Relaxed structures: Cs2CaCdP2

In Cs2CaCdP2, every P atom was replaced by Sb or Bi. Each began in the structure of Cs2CaCdP2, and the atoms and the lattice relaxed within its symmetry.

Cs2CaCdP2 (P-4m2), relaxed in PBEsol (VASP):
{"group": "P-4m2", "cell": {"a": 4.693, "c": 8.3}, "sites": [["Ca", "1a", 0, 0, 0], ["Cd", "1b", 0.5, 0.5, 0], ["Cs", "2g", 0, 0.5, 0.3603], ["P", "2g", 0, 0.5, 0.8189]]}

Cs2CaCdP2 (P-4m2), relaxed in N12 (VASP):
{"group": "P-4m2", "cell": {"a": 4.676, "c": 8.458}, "sites": [["Ca", "1a", 0, 0, 0], ["Cd", "1b", 0.5, 0.5, 0], ["Cs", "2g", 0, 0.5, 0.3525], ["P", "2g", 0, 0.5, 0.8246]]}

Cs2CaCdSb2 (P-4m2), relaxed in PBEsol (VASP):
{"group": "P-4m2", "cell": {"a": 5.056, "c": 8.887}, "sites": [["Ca", "1a", 0, 0, 0], ["Cd", "1b", 0.5, 0.5, 0], ["Cs", "2g", 0, 0.5, 0.3551], ["Sb", "2g", 0, 0.5, 0.8076]]}

Cs2CaCdSb2 (P-4m2), relaxed in N12 (VASP):
{"group": "P-4m2", "cell": {"a": 5.083, "c": 9.019}, "sites": [["Ca", "1a", 0, 0, 0], ["Cd", "1b", 0.5, 0.5, 0], ["Cs", "2g", 0, 0.5, 0.3472], ["Sb", "2g", 0, 0.5, 0.8111]]}

Cs2CaCdBi2 (P-4m2), relaxed in PBEsol (VASP):
{"group": "P-4m2", "cell": {"a": 5.14, "c": 9.033}, "sites": [["Bi", "2g", 0, 0.5, 0.8039], ["Ca", "1a", 0, 0, 0], ["Cd", "1b", 0.5, 0.5, 0], ["Cs", "2g", 0, 0.5, 0.3522]]}

Cs2CaCdBi2 (P-4m2), relaxed in N12 (VASP):
{"group": "P-4m2", "cell": {"a": 5.206, "c": 9.191}, "sites": [["Bi", "2g", 0, 0.5, 0.8062], ["Ca", "1a", 0, 0, 0], ["Cd", "1b", 0.5, 0.5, 0], ["Cs", "2g", 0, 0.5, 0.342]]}
